Relaxed structures: CsScCdBr6

One point defect at a time was put into CsScCdBr6: Br vacancy; Sc-on-Br antisite. The perfect cell has 27 atoms. Its lattice was held, and the atoms relaxed.

A neutral Br vacancy in CsScCdBr6 (P312), 27-atom cell, spin-polarized, relaxed in HSE06:
26
Lattice="-3.553 6.154 -8.1611 7.106 0 -8.1611 -3.553 -6.154 -8.1611" pbc="T T T"
Br -2.407 0.158 -18.999
Br 1.223 -2.398 -18.785
Br 1.282 2.422 -18.701
Cs 0 0.106 -16.224
Br 2.022 -3.806 -13.984
Br 2.839 0.103 -13.959
Br 2.304 3.809 -13.804
Br -1.363 -2.281 -13.704
Br -1.436 2.324 -13.683
Sc 0.033 -4.094 -12.295
Cd 3.556 -2.085 -12.326
Sc 3.563 2.038 -12.281
Cd 0.043 4.108 -12.213
Cd -3.494 -2.392 -11.971
Sc -3.53 2.322 -12.001
Br 4.721 0.075 -10.941
Br 1.231 -2.203 -10.828
Br -2.906 -0.023 -10.838
Br 1.488 2.083 -10.713
Br -1.989 -4.023 -10.484
Br -2.066 3.89 -10.468
Cs -0.211 -0.079 -8.137
Cs 6.97 -0.057 -8.131
Br -1.442 -2.767 -5.834
Br -1.391 2.543 -5.726
Br 2.536 0.146 -5.597

A neutral Br vacancy in CsScCdBr6 (P312), 27-atom cell, spin-polarized, relaxed in PBEsol:
26
Lattice="-3.494 6.0518 -8.043 6.988 0 -8.043 -3.494 -6.0518 -8.043" pbc="T T T"
Br 1.113 -2.251 -18.696
Br -2.368 0.168 -18.632
Br 1.331 2.459 -18.32
Cs 0.035 0.071 -15.975
Br 2.962 0.006 -13.979
Br 2.127 3.594 -13.851
Br 1.978 -3.752 -13.731
Br -1.3 -2.123 -13.431
Br -1.498 2.137 -13.388
Sc 3.513 1.995 -12.302
Cd 3.49 -2.009 -12.143
Sc 0.018 -3.996 -12.014
Cd 0.096 4.048 -12.028
Cd -3.462 -2.368 -11.846
Sc -3.45 2.265 -11.697
Br 4.832 0.115 -10.973
Br 1.48 1.947 -10.703
Br 1.27 -2.093 -10.584
Br -2.906 0.007 -10.564
Br -1.978 -3.836 -10.198
Br -2.077 3.803 -10.225
Cs 6.771 -0.009 -8.005
Cs -0.253 -0.126 -7.933
Br -1.348 2.624 -5.835
Br -1.381 -2.917 -5.676
Br 2.389 0.162 -5.378

A neutral Br vacancy in CsScCdBr6 (P312), 27-atom cell, spin-polarized, relaxed in r2SCAN:
26
Lattice="-3.5233 6.1025 -8.2043 7.0466 0 -8.2043 -3.5233 -6.1025 -8.2043" pbc="T T T"
Br 1.17 -2.287 -19.019
Br -2.393 0.142 -19.03
Br 1.282 2.357 -18.808
Cs 0.013 0.043 -16.314
Br 2.877 0.036 -14.144
Br 2.033 -3.813 -13.975
Br 2.198 3.711 -14.01
Br -1.305 -2.163 -13.705
Br -1.478 2.177 -13.688
Sc 3.532 2.024 -12.467
Cd 3.516 -2.03 -12.376
Sc 0.029 -4.051 -12.269
Cd 0.066 4.077 -12.274
Cd -3.47 -2.379 -12.08
Sc -3.493 2.284 -12.01
Br 4.816 0.086 -11.12
Br 1.466 2.018 -10.866
Br 1.267 -2.116 -10.82
Br -2.874 0.008 -10.849
Br -1.999 -3.907 -10.451
Br -2.137 3.864 -10.511
Cs -0.216 -0.075 -8.156
Cs 6.875 -0.012 -8.155
Br -1.346 2.584 -5.87
Br -1.379 -2.806 -5.814
Br 2.428 0.15 -5.503
